Monoclinic Hf2ZrPt2Se10 from first principles

This crystal was built from Hf3Pt2Se10 (C2/m; itself made from HfSe2 by substitution) by replacing 33.3% of the Hf by Zr in an ordered pattern.

How was it computed?
Structure relaxed by HSE06+D3 in the program VASP. Relaxed separately: r2SCAN+D3(BJ) (VASP) and the machine-learned potential PET-MAD-S 1.6+D3(BJ).

Computing times, on virtual CPUs of a shared AMD EPYC server
Method | k-points | One run
HSE06+D3 (VASP) | 3×3×1 | 6.3 min on 8 CPUs
r2SCAN+D3(BJ) (VASP) | 7×7×2 | 3.9 min on 6 CPUs
TASK (VASP) | 7×7×2 | 8.5 min on 2 CPUs
N12-SX (VASP) | 4×4×1 | 8.4 min on 16 CPUs
PET-MAD-S 1.6+D3(BJ) | n/a | under 1 s on 1 CPU
One run is the wall time to compute the 15-atom cell from scratch, at fixed geometry with those k-points, plus any analysis of its bands, orbitals and charges, which differs between methods. Semilocal runs correct the energies, forces and stresses of HSE06+D3 (VASP) for a coarse k-mesh, and a single run's time leaves them out.

Spin-orbit coupling is left out of the properties listed below, though the crystal holds Pt. HSE06+D3 (VASP): In tests on layered crystals, this functional mostly had a layer's own lattice within 1%, but put the layers 2 to 3% too far apart. The HSE06+D3 k-mesh is coarse, which can put its gap about 0.1 eV off.

What does the calculation predict?
Method | Band gap (eV) | Formation energy (eV/atom) | Volume per atom (Å³) | Bulk modulus (GPa)
HSE06+D3 | 1.05 | n/a | 24.45 | n/a
r2SCAN+D3(BJ) | 0.54 | −1.092 | 24.16 | n/a
PET-MAD-S 1.6+D3(BJ) | n/a | −1.093 | 23.93 | 28

In HSE06+D3 the gap is indirect; the valence edge is mainly Se p. Rev-vdW-DF2 in the program VASP disagrees on the band gap, giving 0.11 eV.

What is known of its stability?
At 0 K, PET-MAD-S 1.6+D3(BJ) finds no imaginary vibration in a supercell of 30 atoms.

Where are the atoms?
The crystal is monoclinic (Cm). Its primitive cell in POSCAR format:
Hf2ZrPt2Se10
1.0
0 -3.7201 0
-7.0943 1.8601 -0.0446
0.1134 0 -13.8981
Se Zr Hf Pt
10 1 2 2
Direct
0.6317 0.2634 0.9885
0.3661 0.7322 0.0113
0.2455 0.491 0.7799
0.9803 0.9606 0.8095
0.8194 0.6387 0.574
0.5855 0.1711 0.6099
0.4198 0.8395 0.3924
0.1848 0.3696 0.4236
0.0187 0.0375 0.1896
0.7498 0.4997 0.2183
0.3828 0.7656 0.2065
0.9978 0.9957 0.0008
0.6137 0.2274 0.7981
0.2047 0.4095 0.6002
0.7992 0.5985 0.3972